Relaxed structures: Sc3Pt2Au

In Sc3Pt2Au, one Pt atom in 8 was replaced by Cu or Pd. All runs used one cell of 24 atoms, in which the atoms and the lattice relaxed.

Sc3Pt2Au (P4/mmm), relaxed in PBEsol:
{"group": "P4/mmm", "cell": {"a": 3.273, "c": 10.002}, "sites": [["Au", "1d", 0.5, 0.5, 0.5], ["Pt", "2h", 0.5, 0.5, 0.1622], ["Sc", "1a", 0, 0, 0], ["Sc", "2g", 0, 0, 0.3236]]}

Sc3Pt2Au (P4/mmm), relaxed in HSE06:
{"group": "P4/mmm", "cell": {"a": 3.306, "c": 10.075}, "sites": [["Au", "1d", 0.5, 0.5, 0.5], ["Pt", "2h", 0.5, 0.5, 0.1615], ["Sc", "1a", 0, 0, 0], ["Sc", "2g", 0, 0, 0.3228]]}

Sc3Pt2Au (P4/mmm), relaxed in HISS:
{"group": "P4/mmm", "cell": {"a": 3.302, "c": 10.077}, "sites": [["Au", "1d", 0.5, 0.5, 0.5], ["Pt", "2h", 0.5, 0.5, 0.1609], ["Sc", "1a", 0, 0, 0], ["Sc", "2g", 0, 0, 0.3227]]}

Cu substituting for Pt in Sc3Pt2Au (P4/mmm), 1 in 8, relaxed in r2SCAN:
{"group": "I4mm", "cell": {"a": 6.588, "c": 20.14}, "sites": [["Au", "2a", 0, 0, 0.4988], ["Au", "2a", 0, 0, 0.9999], ["Au", "4b", 0, 0.5, 0.0003], ["Cu", "2a", 0, 0, 0.3278], ["Pt", "2a", 0, 0, 0.1771], ["Pt", "2a", 0, 0, 0.6683], ["Pt", "2a", 0, 0, 0.8347], ["Pt", "4b", 0, 0.5, 0.1654], ["Pt", "4b", 0, 0.5, 0.3304], ["Sc", "8c", 0.2485, 0.2485, 0.0881], ["Sc", "8c", 0.2493, 0.2493, 0.4117], ["Sc", "8c", 0.2493, 0.2493, 0.7504]]}

Cu substituting for Pt in Sc3Pt2Au (P4/mmm), 1 in 8, relaxed in PBEsol:
{"group": "I4mm", "cell": {"a": 6.536, "c": 19.986}, "sites": [["Au", "2a", 0, 0, 0.001], ["Au", "2a", 0, 0, 0.4977], ["Au", "4b", 0, 0.5, 0.0004], ["Cu", "2a", 0, 0, 0.3292], ["Pt", "2a", 0, 0, 0.174], ["Pt", "2a", 0, 0, 0.6684], ["Pt", "2a", 0, 0, 0.8327], ["Pt", "4b", 0, 0.5, 0.1669], ["Pt", "4b", 0, 0.5, 0.3306], ["Sc", "8c", 0.2495, 0.2495, 0.0881], ["Sc", "8c", 0.2499, 0.2499, 0.9117], ["Sc", "8c", 0.25, 0.25, 0.7504]]}

Cu substituting for Pt in Sc3Pt2Au (P4/mmm), 1 in 8, relaxed in HSE06:
{"group": "I4mm", "cell": {"a": 6.597, "c": 20.178}, "sites": [["Au", "2a", 0, 0, 0.0061], ["Au", "2a", 0, 0, 0.4946], ["Au", "4b", 0, 0.5, 0.0004], ["Cu", "2a", 0, 0, 0.3321], ["Pt", "2a", 0, 0, 0.1696], ["Pt", "2a", 0, 0, 0.6698], ["Pt", "2a", 0, 0, 0.828], ["Pt", "4b", 0, 0.5, 0.168], ["Pt", "4b", 0, 0.5, 0.331], ["Sc", "8c", 0.2467, 0.2467, 0.9115], ["Sc", "8c", 0.2485, 0.2485, 0.5883], ["Sc", "8c", 0.2487, 0.2487, 0.2504]]}

Cu substituting for Pt in Sc3Pt2Au (P4/mmm), 1 in 8, relaxed in HISS:
{"group": "I4mm", "cell": {"a": 6.587, "c": 20.196}, "sites": [["Au", "2a", 0, 0, 0.0079], ["Au", "2a", 0, 0, 0.4947], ["Au", "4b", 0, 0.5, 0.4999], ["Cu", "2a", 0, 0, 0.3326], ["Pt", "2a", 0, 0, 0.1677], ["Pt", "2a", 0, 0, 0.6693], ["Pt", "2a", 0, 0, 0.8262], ["Pt", "4b", 0, 0.5, 0.1693], ["Pt", "4b", 0, 0.5, 0.3311], ["Sc", "8c", 0.246, 0.246, 0.9115], ["Sc", "8c", 0.2481, 0.2481, 0.5883], ["Sc", "8c", 0.2482, 0.2482, 0.2505]]}

Pd substituting for Pt in Sc3Pt2Au (P4/mmm), 1 in 8, relaxed in r2SCAN:
{"group": "I4mm", "cell": {"a": 6.598, "c": 20.158}, "sites": [["Au", "2a", 0, 0, 0.0049], ["Au", "2a", 0, 0, 0.4937], ["Au", "4b", 0, 0.5, 0.0004], ["Pd", "2a", 0, 0, 0.3332], ["Pt", "2a", 0, 0, 0.1695], ["Pt", "2a", 0, 0, 0.6724], ["Pt", "2a", 0, 0, 0.8289], ["Pt", "4b", 0, 0.5, 0.1665], ["Pt", "4b", 0, 0.5, 0.3315], ["Sc", "8c", 0.2464, 0.2464, 0.912], ["Sc", "8c", 0.2474, 0.2474, 0.5883], ["Sc", "8c", 0.2494, 0.2494, 0.2499]]}

Pd substituting for Pt in Sc3Pt2Au (P4/mmm), 1 in 8, relaxed in PBEsol:
{"group": "I4mm", "cell": {"a": 6.545, "c": 20.011}, "sites": [["Au", "2a", 0, 0, 0.0048], ["Au", "2a", 0, 0, 0.4941], ["Au", "4b", 0, 0.5, 0.0004], ["Pd", "2a", 0, 0, 0.3333], ["Pt", "2a", 0, 0, 0.1677], ["Pt", "2a", 0, 0, 0.6717], ["Pt", "2a", 0, 0, 0.8281], ["Pt", "4b", 0, 0.5, 0.1679], ["Pt", "4b", 0, 0.5, 0.3317], ["Sc", "8c", 0.2463, 0.2463, 0.912], ["Sc", "8c", 0.2473, 0.2473, 0.5882], ["Sc", "8c", 0.249, 0.249, 0.2499]]}

Pd substituting for Pt in Sc3Pt2Au (P4/mmm), 1 in 8, relaxed in HSE06:
{"group": "I4mm", "cell": {"a": 6.613, "c": 20.158}, "sites": [["Au", "2a", 0, 0, 0.0042], ["Au", "2a", 0, 0, 0.495], ["Au", "4b", 0, 0.5, 0.0005], ["Pd", "2a", 0, 0, 0.3319], ["Pt", "2a", 0, 0, 0.1682], ["Pt", "2a", 0, 0, 0.6712], ["Pt", "2a", 0, 0, 0.8283], ["Pt", "4b", 0, 0.5, 0.1683], ["Pt", "4b", 0, 0.5, 0.3315], ["Sc", "8c", 0.2468, 0.2468, 0.9117], ["Sc", "8c", 0.248, 0.248, 0.5886], ["Sc", "8c", 0.2497, 0.2497, 0.2498]]}

Pd substituting for Pt in Sc3Pt2Au (P4/mmm), 1 in 8, relaxed in HISS:
{"group": "I4mm", "cell": {"a": 6.606, "c": 20.16}, "sites": [["Au", "2a", 0, 0, 0.0051], ["Au", "2a", 0, 0, 0.4951], ["Au", "4b", 0, 0.5, 0.0003], ["Pd", "2a", 0, 0, 0.3315], ["Pt", "2a", 0, 0, 0.1678], ["Pt", "2a", 0, 0, 0.671], ["Pt", "2a", 0, 0, 0.8275], ["Pt", "4b", 0, 0.5, 0.1689], ["Pt", "4b", 0, 0.5, 0.3315], ["Sc", "8c", 0.2465, 0.2465, 0.9117], ["Sc", "8c", 0.2478, 0.2478, 0.5887], ["Sc", "8c", 0.2497, 0.2497, 0.2498]]}
